Relaxed structures: BN

Biaxial strain was applied to BN in the (0001) plane. Positive strain is tensile. The atoms and the rest of the lattice relaxed, so that the only stress is the imposed one.

BN (P63/mmc), -2.4% biaxial strain in the (0001) plane, relaxed in rev-vdW-DF2 (VASP):
{"group": "P6_3/mmc", "cell": {"a": 2.45, "c": 6.519}, "sites": [["B", "2b", 0, 0, 0.25], ["N", "2d", "1/3", "2/3", 0.75]]}

BN (P63/mmc), -1.2% biaxial strain in the (0001) plane, relaxed in rev-vdW-DF2 (VASP):
{"group": "P6_3/mmc", "cell": {"a": 2.48, "c": 6.535}, "sites": [["B", "2b", 0, 0, 0.25], ["N", "2d", "1/3", "2/3", 0.75]]}

BN (P63/mmc), +1.2% biaxial strain in the (0001) plane, relaxed in rev-vdW-DF2 (VASP):
{"group": "P6_3/mmc", "cell": {"a": 2.54, "c": 6.561}, "sites": [["B", "2b", 0, 0, 0.25], ["N", "2d", "1/3", "2/3", 0.75]]}

BN (P63/mmc), +2.4% biaxial strain in the (0001) plane, relaxed in rev-vdW-DF2 (VASP):
{"group": "P6_3/mmc", "cell": {"a": 2.57, "c": 6.573}, "sites": [["B", "2b", 0, 0, 0.25], ["N", "2d", "1/3", "2/3", 0.75]]}

BN (P63/mmc), +2.4% biaxial strain in the (0001) plane, other dimensions held, relaxed in rev-vdW-DF2 (VASP):
{"group": "P6_3/mmc", "cell": {"a": 2.57, "c": 6.548}, "sites": [["B", "2b", 0, 0, 0.25], ["N", "2d", "1/3", "2/3", 0.75]]}
